Relaxed structures: Hf3ZrN4

Biaxial strain was applied to Hf3ZrN4 in the (110) plane. Positive strain is tensile. The atoms and the rest of the lattice relaxed, so that the only stress is the imposed one.

Hf3ZrN4 (I4/mmm), -1.2% biaxial strain in the (110) plane, relaxed in PBE (Quantum ESPRESSO):
{"group": "Fmmm", "cell": {"a": 6.367, "b": 6.5, "c": 8.997}, "sites": [["Hf", "4a", 0, 0, 0], ["Hf", "8f", 0.25, 0.25, 0.25], ["N", "8e", 0.25, 0.25, 0], ["N", "8i", 0, 0, 0.2466], ["Zr", "4b", 0, 0, 0.5]]}

Hf3ZrN4 (I4/mmm), +1.2% biaxial strain in the (110) plane, relaxed in PBE (Quantum ESPRESSO):
{"group": "Fmmm", "cell": {"a": 6.39, "b": 6.521, "c": 9.216}, "sites": [["Hf", "4a", 0, 0, 0], ["Hf", "8f", 0.25, 0.25, 0.25], ["N", "8e", 0.25, 0.25, 0], ["N", "8i", 0, 0, 0.246], ["Zr", "4b", 0, 0, 0.5]]}

Hf3ZrN4 (I4/mmm), +2.4% biaxial strain in the (110) plane, relaxed in PBE (Quantum ESPRESSO):
{"group": "Fmmm", "cell": {"a": 6.34, "b": 6.599, "c": 9.325}, "sites": [["Hf", "4a", 0, 0, 0], ["Hf", "8f", 0.25, 0.25, 0.25], ["N", "8e", 0.25, 0.25, 0], ["N", "8i", 0, 0, 0.2459], ["Zr", "4b", 0, 0, 0.5]]}

Hf3ZrN4 (I4/mmm), +2.4% biaxial strain in the (110) plane, other dimensions held, relaxed in PBE (Quantum ESPRESSO):
{"group": "Fmmm", "cell": {"a": 6.444, "b": 6.599, "c": 9.325}, "sites": [["Hf", "4a", 0, 0, 0], ["Hf", "8f", 0.25, 0.25, 0.25], ["N", "8e", 0.25, 0.25, 0], ["N", "8i", 0, 0, 0.2457], ["Zr", "4b", 0, 0, 0.5]]}
